Relaxed structures: BaEuSi4

One point defect at a time was put into BaEuSi4: Ba vacancy; H interstitial; C interstitial. The perfect cell has 24 atoms. Its lattice was held, and the atoms relaxed.

A neutral Ba vacancy in BaEuSi4 (P-3m1), 24-atom cell, spin-polarized, relaxed in PBE:
{"group": "P-3m1", "cell": {"a": 8.076, "c": 9.825}, "sites": [["Ba", "3e", 0, 0.5, 0], ["Eu", "1b", 0, 0, 0.5], ["Eu", "3f", 0, 0.5, 0.5], ["Si", "2d", "1/3", "2/3", 0.2387], ["Si", "2d", "1/3", "2/3", 0.7022], ["Si", "6i", 0.1649, 0.3297, 0.7672], ["Si", "6i", 0.1664, 0.3328, 0.3008]]}

A neutral H interstitial in BaEuSi4 (P-3m1), 24-atom cell, spin-polarized, relaxed in PBE:
{"group": "P3m1", "cell": {"a": 8.076, "c": 9.825}, "sites": [["Ba", "1c", "2/3", "1/3", 0.0046], ["Ba", "3d", 0.1658, 0.3316, 0.0043], ["Eu", "1c", "2/3", "1/3", 0.5056], ["Eu", "3d", 0.1667, 0.3334, 0.5051], ["H", "1b", "1/3", "2/3", 0.9045], ["Si", "1a", 0, 0, 0.2398], ["Si", "1a", 0, 0, 0.7027], ["Si", "1b", "1/3", "2/3", 0.3046], ["Si", "1b", "1/3", "2/3", 0.7416], ["Si", "3d", 0.0004, 0.5002, 0.2415], ["Si", "3d", 0.3323, 0.1662, 0.7683], ["Si", "3d", 0.3332, 0.1666, 0.3047], ["Si", "3d", 0.5025, 0.005, 0.7083]]}

A neutral C interstitial in BaEuSi4 (P-3m1), 24-atom cell, spin-polarized, relaxed in PBE:
25
Lattice="4.0378 -6.9937 0 4.0378 6.9937 0 0 0 9.8245" pbc="T T T"
Ba 4.044 -0.021 0.033
Ba 4.031 6.973 0.033
Ba 2.019 3.411 0.102
Ba 6.057 3.438 0.06
Si 2.019 -1.162 2.296
Si 4.033 -4.645 2.383
Si 6.057 -1.142 2.354
Si 4.043 2.349 2.383
Si 4.029 -2.311 2.941
Si 2.019 1.175 2.859
Si 4.046 4.683 2.941
Si 6.057 1.213 2.954
Eu 4.015 -6.939 4.863
Eu 6.057 -3.451 4.882
Eu 4.061 0.055 4.863
Eu 2.019 -3.199 5.1
C 2.019 -0.54 5.988
Si 4.075 -4.73 6.941
Si 6.057 -1.203 6.886
Si 4.001 2.264 6.941
Si 2.019 0.946 7.135
Si 6.057 1.135 7.48
Si 4.171 -2.501 7.577
Si 2.019 -1.455 7.566
Si 3.904 4.493 7.577
